Crystal record: ZnAl2P2I2 (P1)

ZnAl2P2I2 was built from ZnAl2P2I2 (C2; itself made from ZnAl2Te4 by substitution) by rearranging the Al and Zn atoms into a pattern of space group P1.

Method
Structure relaxed by PBE in the program GPAW. Also run on that structure: the hybrid HSE06 (VASP). Relaxed separately: the machine-learned potential PET-MAD-S 1.6.

Computing times, on virtual CPUs of a shared server
Method | k-points | One run
PBE (GPAW) | 4×4×3 | 4 min on 8 CPUs
r2SCAN (VASP) | 4×4×3 | not given
HSE06 (VASP) | 2×2×2 | not given
PET-MAD-S 1.6 | n/a | under 1 s on 1 CPU
One run is the wall time to compute the 14-atom cell from scratch, at fixed geometry with those k-points, plus any analysis of its bands, orbitals and charges, which differs between methods.

Spin-orbit coupling is left out of the properties listed below, though the crystal holds I. The formation energy's elemental references include the I2 molecule and orthorhombic P.

Structure
The crystal is triclinic (P1). Its primitive cell in POSCAR format:
ZnAl2P2I2
1.0
-4.9763 3.4833 4.2838
4.9444 -3.3683 4.159
4.5026 6.4985 -0.1255
Al Zn P I
4 2 4 4
Direct
0.4481 0.0349 0.2497
0.51 0.4583 0.9974
0.0525 0.9844 0.0046
0.5 0.468 0.4949
0.9019 0.5987 0.7497
0.0786 0.9862 0.5036
0.1275 0.8499 0.2481
0.6083 0.3612 0.7432
0.6282 0.3698 0.2498
0.152 0.88 0.7609
0.1256 0.3772 0.0056
0.6139 0.8732 0.4975
0.1232 0.3815 0.4966
0.6302 0.8767 0.9982

Stability
At 0 K, PET-MAD-S 1.6 finds no imaginary vibration at the zone centre. In PBE another ordering, of space group Fmm2, lies 25 meV/atom lower.

Properties
Method | Band gap (eV) | Formation energy (eV/atom) | Volume per atom (Å³) | Bulk modulus (GPa)
PBE | 0.92 | −0.364 | 28.74 | n/a
HSE06 | 1.58 | n/a | n/a | n/a
PET-MAD-S 1.6 | n/a | −0.464 | 27.54 | 25

In PBE the gap is indirect.